Crystal record: BiAsSeTe2 (R-3m)

BiAsSeTe2 was modelled from BiSbSeTe2 (R-3m; itself made from Sb2SeTe2 by substitution) by replacing Sb by As.

Our DFT code relaxed the cell in r2SCAN+rVV10, with our DFT code's soft PAW datasets, plane waves to 500 eV, Gaussian smearing of 0.1 eV. That geometry also served for the hybrid HSE06 (our DFT code). A copy was also relaxed with rVV10 (our DFT code).

Computing times, on virtual CPUs of a shared AMD EPYC server
Method | k-points | One run
r2SCAN+rVV10 (our DFT code) | 9×9×9 | 2.1 min on 2 CPUs
rVV10 (our DFT code) | 9×9×9 | 95 s on 2 CPUs
SCAN+rVV10 (VASP) | 9×9×9 | not given
r2SCAN (our DFT code) | 9×9×9 | 2.3 min on 8 CPUs
HISS+SOC (our DFT code) | 5×5×5 | 4.2 min on 16 CPUs
HSE06 (our DFT code) | 9×9×9 | 86 s on 16 CPUs
One run is the wall time to compute the 10-atom cell from scratch, at fixed geometry with those k-points, plus any analysis of its bands, orbitals and charges, which differs between methods.

Spin-orbit coupling is left out of the properties listed below, though the crystal holds Bi and Te.

The crystal is trigonal (R-3m). Its primitive cell in JSON:
{"lattice_angstrom": [[2.0653, 3.5771, 0.0], [-2.0653, 3.5771, 0.0], [0.0, -2.3848, 20.0551]], "species": ["Se", "Se", "As", "As", "Te", "Te", "Te", "Te", "Bi", "Bi"], "fractional": [[0.2446, 0.2446, 0.7338], [0.7554, 0.7554, 0.2662], [0.449, 0.449, 0.3471], [0.551, 0.551, 0.6529], [0.1411, 0.1411, 0.4234], [0.3596, 0.3596, 0.0788], [0.6404, 0.6404, 0.9212], [0.8589, 0.8589, 0.5766], [0.057, 0.057, 0.1709], [0.943, 0.943, 0.8291]]}

Method | Band gap (eV) | Formation energy (eV/atom) | Volume per atom (Å³) | Harmonic-mean electron mass (m_e)
r2SCAN+rVV10 | 0.40 | −0.167 | 29.63 | 0.096
HSE06 | 0.59 | n/a | n/a | 0.100
rVV10 | 0.00 | −0.153 | 30.82 | n/a

In r2SCAN+rVV10 the valence edge is mainly Te p.

At 0 K, r2SCAN+rVV10 finds no imaginary vibration at the zone centre.